Computed properties of Ta2NbWO8 (Imm2)

The starting structure is that of NbO2 (P4_2/mnm), with 1/2 of the Nb replaced by Ta and 1/4 of the Nb replaced by W in one ordered arrangement.

The DFT code relaxed the cell in PBEsol, with the DFT code's soft PAW datasets, plane waves to 420 eV, Gaussian smearing of 0.1 eV. A copy was also relaxed with the machine-learned potential PET-MAD-S 1.6.

Computing times, on virtual CPUs of a shared Intel Xeon (Granite Rapids) server
Method | k-points | One run
PBEsol | 8×8×8 | 3.2 min on 1 CPU
r2SCAN | 8×8×8 | 3.4 min on 1 CPU
PET-MAD-S 1.6 | n/a | under 1 s on 1 CPU
One run is the wall time to compute the 12-atom cell from scratch, at fixed geometry with those k-points, plus any analysis of its bands, orbitals and charges, which differs between methods.

A machine-learned potential finds that this structure, once disturbed, distorts and gains at least 9 meV per atom. The density of states is a broadened average over interpolated bands, and can be 20% or more from the value at the Fermi level itself.

Property | PBEsol | PET-MAD-S 1.6
Formation energy (eV/atom) | −2.463 | n/a
Volume per atom (Å³) | 11.51 | 11.62
Bulk modulus (GPa) | 270 | 249
Density of states within 0.4 eV of E_F (states/eV per atom) | 0.40 | n/a
Shear modulus (GPa) | 102 | 104

It has no band gap in PBEsol, and the states at the Fermi level are mainly W d, Ta d and Nb d.

At 0 K, PET-MAD-S 1.6 finds no imaginary vibration at the zone centre.

The crystal is orthorhombic (Imm2). Its primitive cell in fractional coordinates:
a, b, c = 5.687, 5.687, 5.687 Å; α, β, γ = 104.64°, 104.6°, 119.68°
O 0.9954 0.7078 0.7124
O 0.0456 0.251 0.7946
O 0.9954 0.283 0.2876
O 0.4564 0.251 0.2054
O 0.5057 0.2232 0.7175
O 0.5206 0.7387 0.7819
O 0.5057 0.7881 0.2825
O 0.9568 0.7387 0.2181
Nb 0.2637 0.7637 0.5
Ta 0.7531 0.2531 0.5
Ta 0.9832 0.9832 0
W 0.5186 0.5186 0